Relaxed structures: HgGeSb2

Superlattices of HgGeSb2 and HgGeBi2 were built with (001) interfaces. Each has n planes of Sb and then n of Bi, and n was varied. Indices refer to the conventional cell of the ordered crystal (I-42d). Each stands free: its atoms and lattice relaxed, so the two kinds of layer share one in-plane lattice. The two pure crystals are given unstrained, in the same structure.

HgGeSb2 (I-42d), relaxed in PBEsol (VASP):
{"group": "I-42d", "cell": {"a": 6.341, "c": 12.36}, "sites": [["Ge", "4b", 0, 0, 0.5], ["Hg", "4a", 0, 0, 0], ["Sb", "8d", 0.2347, 0.75, 0.625]]}

HgGeBiSb (I212121), 1 + 1 superlattice, relaxed in PBEsol (VASP):
{"group": "I2_12_12_1", "cell": {"a": 6.369, "b": 6.513, "c": 12.601}, "sites": [["Bi", "4a", 0.2471, 0, 0.75], ["Ge", "4c", 0, 0.25, 0.8739], ["Hg", "4c", 0, 0.25, 0.3887], ["Sb", "4b", 0.25, 0.4746, 0]]}

HgGeBiSb (P-4), 2 + 2 superlattice, relaxed in PBEsol (VASP):
{"group": "P-4", "cell": {"a": 6.437, "c": 12.609}, "sites": [["Bi", "4h", 0.2374, 0.7524, 0.3702], ["Ge", "1b", 0, 0, 0.5], ["Ge", "1c", 0.5, 0.5, 0], ["Ge", "2g", 0, 0.5, 0.7476], ["Hg", "1a", 0, 0, 0], ["Hg", "1d", 0.5, 0.5, 0.5], ["Hg", "2g", 0, 0.5, 0.2226], ["Sb", "4h", 0.2393, 0.7236, 0.8795]]}

HgGeBi2 (I-42d), relaxed in PBEsol (VASP):
{"group": "I-42d", "cell": {"a": 6.59, "c": 12.692}, "sites": [["Bi", "8d", 0.2346, 0.75, 0.625], ["Ge", "4b", 0, 0, 0.5], ["Hg", "4a", 0, 0, 0]]}
